Computed properties of In4Al3NSb6 (R3m)

In4Al3NSb6 was built from Ga4Al3NAs6 (R3m; itself made from GaAs by substitution) by replacing Ga by In, then replacing As by Sb.

How was it computed?
VASP relaxed the cell in r2SCAN, with PBE PAW potentials (N, Al, In_d, Sb), a 520 eV cutoff, Gaussian smearing of 0.1 eV. A copy was also relaxed with PBEsol (VASP) and the machine-learned potential PET-OMat-S.

Computing times, on virtual CPUs of a shared Intel Xeon server
Method | k-points | One run
r2SCAN (VASP) | 8×8×8 | 4.5 min on 16 CPUs
PBEsol (VASP) | 8×8×8 | 3.8 min on 12 CPUs
MGGAC (VASP) | 8×8×8 | 13 min on 12 CPUs
HSE06 (VASP) | 4×4×4 | 72 min on 16 CPUs
PET-OMat-S | n/a | under 1 s on 1 CPU
One run is the wall time to compute the 14-atom cell from scratch, at fixed geometry with those k-points, plus any analysis of its bands, orbitals and charges, which differs between methods.

A machine-learned potential finds that this structure, once disturbed, distorts and gains at least 43 meV per atom. The density of states is a broadened average over interpolated bands, and can be 20% or more from the value at the Fermi level itself.

What does the calculation predict?
Formation energy (eV/atom): r2SCAN gives −0.068, PBEsol gives 0.067, PET-OMat-S gives 0.039
Volume per atom (Å³): r2SCAN gives 29.82, PBEsol gives 29.45, PET-OMat-S gives 30.79
Bulk modulus (GPa): PET-OMat-S gives 43
Density of states within 0.4 eV of E_F (states/eV per atom): r2SCAN gives 0.10, PBEsol gives 0.13

It has no band gap in r2SCAN.

What is known of its stability?
At 0 K, PET-OMat-S finds it unstable, with imaginary vibration in a supercell of 56 atoms (down to 71i cm⁻¹).

Where are the atoms?
data_In4Al3NSb6
_symmetry_space_group_name_H-M 'R3m'
_symmetry_Int_Tables_number 160
_cell_length_a 4.376
_cell_length_b 4.376
_cell_length_c 75.511
_cell_angle_alpha 90
_cell_angle_beta 90
_cell_angle_gamma 120
loop_
_atom_site_label
_atom_site_fract_x
_atom_site_fract_y
_atom_site_fract_z
N1 0 0 0.3207
Al1 0 0 0.7094
Al2 0 0 0.8607
Al3 0 0 0.5747
In1 0 0 0.9933
In2 0 0 0.4262
In3 0 0 0.1449
In4 0 0 0.2923
Sb1 0 0 0.0313
Sb2 0 0 0.7448
Sb3 0 0 0.4634
Sb4 0 0 0.1823
Sb5 0 0 0.8961
Sb6 0 0 0.6098